Relaxed structures: Ni4Ag5Sn3

In Ni4Ag5Sn3, every Ni atom was replaced by Co, Pd or Au. Each began in the structure of Ni4Ag5Sn3, and the atoms and the lattice relaxed within its symmetry.

Au4Ag5Sn3 (P3m1), unstable to distortion according to a learned potential, relaxed in PBEsol (VASP):
{"group": "P3m1", "cell": {"a": 4.718, "c": 11.549}, "sites": [["Ag", "1a", 0, 0, 0.2494], ["Ag", "1a", 0, 0, 0.5014], ["Ag", "1a", 0, 0, 0.7556], ["Ag", "1b", "1/3", "2/3", 0.8429], ["Ag", "1c", "2/3", "1/3", 0.9042], ["Au", "1b", "1/3", "2/3", 0.0915], ["Au", "1b", "1/3", "2/3", 0.5985], ["Au", "1c", "2/3", "1/3", 0.1547], ["Au", "1c", "2/3", "1/3", 0.4012], ["Sn", "1a", 0, 0, 0.002], ["Sn", "1b", "1/3", "2/3", 0.3442], ["Sn", "1c", "2/3", "1/3", 0.6544]]}

Au4Ag5Sn3 (P3m1), held on the lattice of Ni4Ag5Sn3, relaxed in PBEsol (VASP):
{"group": "P3m1", "cell": {"a": 4.423, "c": 11.047}, "sites": [["Ag", "1a", 0, 0, 0.2506], ["Ag", "1a", 0, 0, 0.5014], ["Ag", "1a", 0, 0, 0.7531], ["Ag", "1b", "1/3", "2/3", 0.8348], ["Ag", "1c", "2/3", "1/3", 0.9116], ["Au", "1b", "1/3", "2/3", 0.082], ["Au", "1b", "1/3", "2/3", 0.5889], ["Au", "1c", "2/3", "1/3", 0.1641], ["Au", "1c", "2/3", "1/3", 0.4136], ["Sn", "1a", 0, 0, 0.9996], ["Sn", "1b", "1/3", "2/3", 0.3359], ["Sn", "1c", "2/3", "1/3", 0.6644]]}
